Relaxed structures: Lu2FeCoC2

Biaxial strain was applied to Lu2FeCoC2 in the (100) plane. Positive strain is tensile. Indices refer to the conventional cell of the ordered crystal (Pmmm). On the tetragonal axes of the simpler crystal in which Fe and Co aren't told apart, (100) is of the type {100}. The atoms and the rest of the lattice relaxed, so that the only stress is the imposed one.

Lu2FeCoC2 (Pmmm), -1.2% biaxial strain in the (100) plane, spin-polarized, relaxed in PBEsol:
{"group": "Pmmm", "cell": {"a": 3.555, "b": 3.56, "c": 6.421}, "sites": [["C", "1d", 0.5, 0, 0.5], ["C", "1e", 0, 0.5, 0], ["Co", "1f", 0.5, 0.5, 0], ["Fe", "1h", 0.5, 0.5, 0.5], ["Lu", "2q", 0, 0, 0.2497]]}

Lu2FeCoC2 (Pmmm), +1.2% biaxial strain in the (100) plane, spin-polarized, relaxed in PBEsol:
{"group": "Pmmm", "cell": {"a": 3.529, "b": 3.646, "c": 6.577}, "sites": [["C", "1d", 0.5, 0, 0.5], ["C", "1e", 0, 0.5, 0], ["Co", "1f", 0.5, 0.5, 0], ["Fe", "1h", 0.5, 0.5, 0.5], ["Lu", "2q", 0, 0, 0.2483]]}

Lu2FeCoC2 (Pmmm), +2.4% biaxial strain in the (100) plane, spin-polarized, relaxed in PBEsol:
{"group": "Pmmm", "cell": {"a": 3.518, "b": 3.69, "c": 6.655}, "sites": [["C", "1d", 0.5, 0, 0.5], ["C", "1e", 0, 0.5, 0], ["Co", "1f", 0.5, 0.5, 0], ["Fe", "1h", 0.5, 0.5, 0.5], ["Lu", "2q", 0, 0, 0.2477]]}

Lu2FeCoC2 (Pmmm), +2.4% biaxial strain in the (100) plane, other dimensions held, spin-polarized, relaxed in PBEsol:
{"group": "Pmmm", "cell": {"a": 3.541, "b": 3.69, "c": 6.655}, "sites": [["C", "1d", 0.5, 0, 0.5], ["C", "1e", 0, 0.5, 0], ["Co", "1f", 0.5, 0.5, 0], ["Fe", "1h", 0.5, 0.5, 0.5], ["Lu", "2q", 0, 0, 0.248]]}
